Trigonal Zr5VC6 from first principles

Zr5VC6 was built from Ta5VC6 (P-3m1; itself made from TaC by substitution) by replacing Ta by Zr.

How was it computed?
The geometry is from r2SCAN (our DFT code, 500 eV cutoff) under symmetry constraints. Values from PBEsol (our DFT code) follow a separate relaxation.

Computing times, on virtual CPUs of a shared AMD EPYC server
Method | k-points | One run
r2SCAN (our DFT code) | 11×11×2 | 45 s on 1 CPU
PBEsol (our DFT code) | 11×11×2 | 24 s on 1 CPU
r2SCAN-L (VASP) | 11×11×2 | not given
r2SCAN+rVV10 (our DFT code) | 11×11×2 | 27 s on 1 CPU
HSE06 (our DFT code) | 10×10×2 | 60 s on 4 CPUs
HSEsol (our DFT code) | 10×10×2 | 60 s on 4 CPUs
PBEsol+DMFT (w2dynamics) | 12×12×2 | not given
One run is the wall time to compute the 12-atom cell from scratch, at fixed geometry with those k-points, plus any analysis of its bands, orbitals and charges, which differs between methods. DMFT's k-points and times are for primitive cells, which can have fewer atoms, and one run covers its bands and all the iterations of its loop.

The formation energy's elemental references include diamond-cubic C. The resistivity is only the part that phonons cause in a perfect, ordered crystal, by the Boltzmann equation with harmonic phonons and no thermal expansion. In tests, half of 74 compounds measured 1.1 to 2 times r2SCAN's value, or 1.2 to 2.1 times PBEsol's, in part from their defects. A quarter measured more, carbides often several times as much, and a few about a third less than was computed. With a mean free path under about 3 nm a real metal's resistivity begins to saturate. That is left out, and may be why PBEsol puts titanium's and vanadium's about 25% high. The mean over directions is the inverse of the mean conductivity, and is near a polycrystal's value.

What does the calculation predict?
Formation energy (eV/atom): r2SCAN gives −0.924, PBEsol gives −0.810
Volume per atom (Å³): r2SCAN gives 12.35, PBEsol gives 12.03
Resistivity from phonons at 300 K (mean over directions), in μΩ cm: PBEsol gives 124.0
Bulk modulus (GPa): PBEsol gives 246

It has no band gap in r2SCAN, and the states at the Fermi level are mainly C p and V d. It has none in HSE06 or HSEsol either. Dynamical mean-field theory (PBEsol+DMFT in w2dynamics; U = 4.9 eV and J = 0.64 eV on V d) describes the paramagnet at 600 K. Such results depend on U and J. The paramagnet is a Fermi liquid. It has a mass enhancement of 1.1 and no large unscreened d moment.

What is known of its stability?
At 0 K, r2SCAN finds an imaginary vibration in a supercell of 600 atoms, which may only come from too few k-points, though PBEsol finds no imaginary vibration in a supercell of 600 atoms.

Where are the atoms?
{"space_group": "P-3m1 (No. 164)", "abc_angstrom": [3.276, 3.276, 15.953], "angles": [90, 90, 120], "sites": [["C", "2c", 0, 0, 0.258], ["C", "2d", 0.6667, 0.3333, 0.086], ["C", "2d", 0.3333, 0.6667, 0.4293], ["V", "1b", 0, 0, 0.5], ["Zr", "2d", 0.6667, 0.3333, 0.3439], ["Zr", "2d", 0.3333, 0.6667, 0.172], ["Zr", "1a", 0, 0, 0]]}